Relaxed structures: AgCuTlInSe4

In AgCuTlInSe4, every Se atom was replaced by S or Te. Each began in the structure of AgCuTlInSe4, and the atoms and the lattice relaxed within its symmetry.

AgCuTlInSe4 (I-4), relaxed in BEEF-vdW (VASP):
{"group": "I-4", "cell": {"a": 6.173, "c": 12.029}, "sites": [["Ag", "2a", 0, 0, 0], ["Cu", "2b", 0, 0, 0.5], ["In", "2c", 0, 0.5, 0.25], ["Se", "8g", 0.2253, 0.758, 0.386], ["Tl", "2d", 0, 0.5, 0.75]]}

AgCuTlInSe4 (I-4), relaxed in HSE06 (our DFT code):
{"group": "I-4", "cell": {"a": 5.999, "c": 11.96}, "sites": [["Ag", "2a", 0, 0, 0], ["Cu", "2b", 0, 0, 0.5], ["In", "2c", 0, 0.5, 0.25], ["Se", "8g", 0.2302, 0.7598, 0.3823], ["Tl", "2d", 0, 0.5, 0.75]]}

AgCuTlInS4 (I-4), relaxed in PBEsol (our DFT code):
{"group": "I-4", "cell": {"a": 5.71, "c": 11.16}, "sites": [["Ag", "2a", 0, 0, 0], ["Cu", "2b", 0, 0, 0.5], ["In", "2c", 0, 0.5, 0.25], ["S", "8g", 0.2259, 0.7606, 0.3868], ["Tl", "2d", 0, 0.5, 0.75]]}

AgCuTlInS4 (I-4), relaxed in HSE06 (our DFT code):
{"group": "I-4", "cell": {"a": 5.728, "c": 11.439}, "sites": [["Ag", "2a", 0, 0, 0], ["Cu", "2b", 0, 0, 0.5], ["In", "2c", 0, 0.5, 0.25], ["S", "8g", 0.2281, 0.7616, 0.3804], ["Tl", "2d", 0, 0.5, 0.75]]}

AgCuTlInS4 (I-4), relaxed in LDA (CP2K):
{"group": "I-4", "cell": {"a": 5.664, "c": 11.104}, "sites": [["Ag", "2a", 0, 0, 0], ["Cu", "2b", 0, 0, 0.5], ["In", "2c", 0, 0.5, 0.25], ["S", "8g", 0.2259, 0.7605, 0.3874], ["Tl", "2d", 0, 0.5, 0.75]]}

AgCuTlInTe4 (I-4), relaxed in PBEsol (our DFT code):
{"group": "I-4", "cell": {"a": 6.38, "c": 12.492}, "sites": [["Ag", "2a", 0, 0, 0], ["Cu", "2b", 0, 0, 0.5], ["In", "2c", 0, 0.5, 0.25], ["Te", "8g", 0.2319, 0.7576, 0.39], ["Tl", "2d", 0, 0.5, 0.75]]}

AgCuTlInTe4 (I-4), relaxed in BEEF-vdW (VASP):
{"group": "I-4", "cell": {"a": 6.587, "c": 12.857}, "sites": [["Ag", "2a", 0, 0, 0], ["Cu", "2b", 0, 0, 0.5], ["In", "2c", 0, 0.5, 0.25], ["Te", "8g", 0.2295, 0.7567, 0.3885], ["Tl", "2d", 0, 0.5, 0.75]]}

AgCuTlInTe4 (I-4), relaxed in HSE06 (our DFT code):
{"group": "I-4", "cell": {"a": 6.417, "c": 12.714}, "sites": [["Ag", "2a", 0, 0, 0], ["Cu", "2b", 0, 0, 0.5], ["In", "2c", 0, 0.5, 0.25], ["Te", "8g", 0.2333, 0.7581, 0.3855], ["Tl", "2d", 0, 0.5, 0.75]]}

AgCuTlInTe4 (I-4), relaxed in LDA (CP2K):
{"group": "I-4", "cell": {"a": 6.342, "c": 12.477}, "sites": [["Ag", "2a", 0, 0, 0], ["Cu", "2b", 0, 0, 0.5], ["In", "2c", 0, 0.5, 0.25], ["Te", "8g", 0.2319, 0.7574, 0.3894], ["Tl", "2d", 0, 0.5, 0.75]]}

AgCuTlInS4 (I-4), held on the lattice of AgCuTlInSe4, relaxed in r2SCAN (our DFT code):
{"group": "I-4", "cell": {"a": 6.029, "c": 11.802}, "sites": [["Ag", "2a", 0, 0, 0], ["Cu", "2b", 0, 0, 0.5], ["In", "2c", 0, 0.5, 0.25], ["S", "8g", 0.2198, 0.7608, 0.3819], ["Tl", "2d", 0, 0.5, 0.75]]}

AgCuTlInS4 (I-4), held on the lattice of AgCuTlInSe4, relaxed in PBEsol (our DFT code):
{"group": "I-4", "cell": {"a": 5.99, "c": 11.662}, "sites": [["Ag", "2a", 0, 0, 0], ["Cu", "2b", 0, 0, 0.5], ["In", "2c", 0, 0.5, 0.25], ["S", "8g", 0.222, 0.7597, 0.3854], ["Tl", "2d", 0, 0.5, 0.75]]}

AgCuTlInS4 (I-4), held on the lattice of AgCuTlInSe4, relaxed in HSE06 (our DFT code):
{"group": "I-4", "cell": {"a": 5.999, "c": 11.96}, "sites": [["Ag", "2a", 0, 0, 0], ["Cu", "2b", 0, 0, 0.5], ["In", "2c", 0, 0.5, 0.25], ["S", "8g", 0.2271, 0.7606, 0.376], ["Tl", "2d", 0, 0.5, 0.75]]}

AgCuTlInS4 (I-4), held on the lattice of AgCuTlInSe4, relaxed in LDA (CP2K):
{"group": "I-4", "cell": {"a": 5.939, "c": 11.624}, "sites": [["Ag", "2a", 0, 0, 0], ["Cu", "2b", 0, 0, 0.5], ["In", "2c", 0, 0.5, 0.25], ["S", "8g", 0.2224, 0.7593, 0.3862], ["Tl", "2d", 0, 0.5, 0.75]]}
